Relaxed structures: BaAcO2I

In BaAcO2I, a fraction x of the I atoms was replaced by Br. Every composition used one cell of 10 atoms with 2 of these sites, and the atoms and the lattice relaxed.

BaAcO2I (I4mm), relaxed in optB86b-vdW (VASP):
{"group": "I4mm", "cell": {"a": 4.336, "c": 14.115}, "sites": [["Ac", "2a", 0, 0, 0.331], ["Ba", "2a", 0, 0, 0.0019], ["I", "2a", 0, 0, 0.6672], ["O", "4b", 0, 0.5, 0.4052]]}

BaAcO2I (I4mm), relaxed in BEEF-vdW (VASP):
{"group": "I4mm", "cell": {"a": 4.404, "c": 14.68}, "sites": [["Ac", "2a", 0, 0, 0.3345], ["Ba", "2a", 0, 0, 0.9987], ["I", "2a", 0, 0, 0.6676], ["O", "4b", 0, 0.5, 0.4048]]}

Ba2Ac2O4IBr (Amm2), relaxed in PBEsol (our DFT code):
{"group": "Amm2", "cell": {"a": 6.038, "b": 6.038, "c": 13.957}, "sites": [["Ac", "2a", 0, 0, 0.3285], ["Ac", "2b", 0.5, 0, 0.8284], ["Ba", "2a", 0, 0, 0.0032], ["Ba", "2b", 0.5, 0, 0.5029], ["Br", "2b", 0.5, 0, 0.1706], ["I", "2a", 0, 0, 0.6674], ["O", "8f", 0.2499, 0.2498, 0.905]]}

Ba2Ac2O4IBr (Amm2), relaxed in optB86b-vdW (VASP):
{"group": "Amm2", "cell": {"a": 6.083, "b": 6.083, "c": 13.893}, "sites": [["Ac", "2a", 0, 0, 0.3284], ["Ac", "2b", 0.5, 0, 0.8283], ["Ba", "2a", 0, 0, 0.0045], ["Ba", "2b", 0.5, 0, 0.5043], ["Br", "2b", 0.5, 0, 0.1681], ["I", "2a", 0, 0, 0.6667], ["O", "8f", 0.2499, 0.2498, 0.9051]]}

Ba2Ac2O4IBr (Amm2), relaxed in BEEF-vdW (VASP):
{"group": "Amm2", "cell": {"a": 6.183, "b": 6.183, "c": 14.451}, "sites": [["Ac", "2a", 0, 0, 0.3323], ["Ac", "2b", 0.5, 0, 0.8322], ["Ba", "2a", 0, 0, 0.0012], ["Ba", "2b", 0.5, 0, 0.501], ["Br", "2b", 0.5, 0, 0.1679], ["I", "2a", 0, 0, 0.6673], ["O", "8f", 0.25, 0.2499, 0.9047]]}

BaAcO2Br (I4mm), relaxed in r2SCAN (our DFT code):
{"group": "I4mm", "cell": {"a": 4.285, "c": 13.86}, "sites": [["Ac", "2a", 0, 0, 0.3273], ["Ba", "2a", 0, 0, 0.0059], ["Br", "2a", 0, 0, 0.6672], ["O", "4b", 0, 0.5, 0.405]]}

BaAcO2Br (I4mm), relaxed in PBEsol (our DFT code):
{"group": "I4mm", "cell": {"a": 4.232, "c": 13.662}, "sites": [["Ac", "2a", 0, 0, 0.3253], ["Ba", "2a", 0, 0, 0.0063], ["Br", "2a", 0, 0, 0.6688], ["O", "4b", 0, 0.5, 0.405]]}

BaAcO2Br (I4mm), relaxed in BEEF-vdW (VASP):
{"group": "I4mm", "cell": {"a": 4.336, "c": 14.163}, "sites": [["Ac", "2a", 0, 0, 0.3294], ["Ba", "2a", 0, 0, 0.004], ["Br", "2a", 0, 0, 0.6675], ["O", "4b", 0, 0.5, 0.4047]]}
